Relaxed structures: Ga3AlO6

One point defect at a time was put into Ga3AlO6: Al vacancy; Ga vacancy (site 3 of 3); Al-on-Ga antisite (site 3 of 3). The perfect cell has 40 atoms. Its lattice was held, and the atoms relaxed.

A neutral Al vacancy in Ga3AlO6 (R3), 40-atom cell, spin-polarized, relaxed in PBE (VASP):
{"group": "R3", "cell": {"a": 10.003, "c": 13.505}, "sites": [["Al", "9b", 0.166, 0.3347, 0.6829], ["Ga", "3a", 0, 0, 0.1594], ["Ga", "3a", 0, 0, 0.6468], ["Ga", "3a", 0, 0, 0.8586], ["Ga", "9b", 0.1673, 0.34, 0.1923], ["Ga", "9b", 0.1674, 0.8254, 0.9782], ["Ga", "9b", 0.1679, 0.8288, 0.4736], ["O", "9b", 0.0041, 0.6607, 0.7447], ["O", "9b", 0.0046, 0.8425, 0.2437], ["O", "9b", 0.0056, 0.178, 0.0833], ["O", "9b", 0.0102, 0.1585, 0.7499], ["O", "9b", 0.0178, 0.335, 0.5894], ["O", "9b", 0.021, 0.8364, 0.5838], ["O", "9b", 0.1534, 0.466, 0.0871], ["O", "9b", 0.1679, 0.6851, 0.586]]}

A neutral Ga vacancy (site 3 of 3) in Ga3AlO6 (R3), 40-atom cell, spin-polarized, relaxed in PBE (VASP):
{"group": "R3", "cell": {"a": 10.003, "c": 13.505}, "sites": [["Al", "3a", 0, 0, 0.337], ["Al", "9b", 0.005, 0.5031, 0.3503], ["Ga", "3a", 0, 0, 0.6414], ["Ga", "3a", 0, 0, 0.8548], ["Ga", "9b", 0.0025, 0.5003, 0.1411], ["Ga", "9b", 0.0049, 0.5012, 0.6426], ["Ga", "9b", 0.0132, 0.5109, 0.8558], ["O", "9b", 0.0031, 0.6806, 0.0869], ["O", "9b", 0.0051, 0.1559, 0.75], ["O", "9b", 0.006, 0.3535, 0.2502], ["O", "9b", 0.0123, 0.2063, 0.0803], ["O", "9b", 0.0149, 0.829, 0.5863], ["O", "9b", 0.1569, 0.1536, 0.2591], ["O", "9b", 0.1703, 0.013, 0.4166], ["O", "9b", 0.1735, 0.6891, 0.5895]]}
